Relaxed structures: Ni3Ga2Al

In Ni3Ga2Al, every Al atom was replaced by Zn or Ge. Each began in the structure of Ni3Ga2Al, and the atoms and the lattice relaxed within its symmetry.

Ni3Ga2Al (P-3m1), relaxed in LDA (VASP):
{"group": "P-3m1", "cell": {"a": 4.018, "c": 4.916}, "sites": [["Al", "1b", 0, 0, 0.5], ["Ga", "2d", "1/3", "2/3", 0.8271], ["Ni", "1a", 0, 0, 0], ["Ni", "2d", "1/3", "2/3", 0.3279]]}

Ni3Ga2Al (P-3m1), relaxed in SCAN (VASP):
{"group": "P-3m1", "cell": {"a": 4.043, "c": 4.942}, "sites": [["Al", "1b", 0, 0, 0.5], ["Ga", "2d", "1/3", "2/3", 0.8303], ["Ni", "1a", 0, 0, 0], ["Ni", "2d", "1/3", "2/3", 0.3324]]}

Ni3Ga2Al (P-3m1), relaxed in SCAN+rVV10 (VASP):
{"group": "P-3m1", "cell": {"a": 4.035, "c": 4.932}, "sites": [["Al", "1b", 0, 0, 0.5], ["Ga", "2d", "1/3", "2/3", 0.8298], ["Ni", "1a", 0, 0, 0], ["Ni", "2d", "1/3", "2/3", 0.3312]]}

Ni3Ga2Zn (P-3m1), relaxed in PBEsol (our DFT code):
{"group": "P-3m1", "cell": {"a": 4.044, "c": 4.971}, "sites": [["Ga", "2d", "1/3", "2/3", 0.821], ["Ni", "1a", 0, 0, 0], ["Ni", "2d", "1/3", "2/3", 0.3202], ["Zn", "1b", 0, 0, 0.5]]}

Ni3Ga2Zn (P-3m1), relaxed in LDA (VASP):
{"group": "P-3m1", "cell": {"a": 4.001, "c": 4.92}, "sites": [["Ga", "2d", "1/3", "2/3", 0.8207], ["Ni", "1a", 0, 0, 0], ["Ni", "2d", "1/3", "2/3", 0.3198], ["Zn", "1b", 0, 0, 0.5]]}

Ni3Ga2Zn (P-3m1), relaxed in SCAN (VASP):
{"group": "P-3m1", "cell": {"a": 4.035, "c": 4.95}, "sites": [["Ga", "2d", "1/3", "2/3", 0.8203], ["Ni", "1a", 0, 0, 0], ["Ni", "2d", "1/3", "2/3", 0.3188], ["Zn", "1b", 0, 0, 0.5]]}

Ni3Ga2Zn (P-3m1), relaxed in SCAN+rVV10 (VASP):
{"group": "P-3m1", "cell": {"a": 4.025, "c": 4.938}, "sites": [["Ga", "2d", "1/3", "2/3", 0.8225], ["Ni", "1a", 0, 0, 0], ["Ni", "2d", "1/3", "2/3", 0.3236], ["Zn", "1b", 0, 0, 0.5]]}

Ni3Ga2Zn (P-3m1), relaxed in HSE06 (our DFT code):
{"group": "P-3m1", "cell": {"a": 4.07, "c": 4.994}, "sites": [["Ga", "2d", "1/3", "2/3", 0.822], ["Ni", "1a", 0, 0, 0], ["Ni", "2d", "1/3", "2/3", 0.3196], ["Zn", "1b", 0, 0, 0.5]]}

Ni3Ga2Ge (P-3m1), relaxed in PBEsol (our DFT code):
{"group": "P-3m1", "cell": {"a": 4.082, "c": 5.001}, "sites": [["Ga", "2d", "1/3", "2/3", 0.8455], ["Ge", "1b", 0, 0, 0.5], ["Ni", "1a", 0, 0, 0], ["Ni", "2d", "1/3", "2/3", 0.3468]]}

Ni3Ga2Ge (P-3m1), relaxed in LDA (CP2K):
{"group": "P-3m1", "cell": {"a": 4.044, "c": 4.949}, "sites": [["Ga", "2d", "1/3", "2/3", 0.845], ["Ge", "1b", 0, 0, 0.5], ["Ni", "1a", 0, 0, 0], ["Ni", "2d", "1/3", "2/3", 0.3465]]}
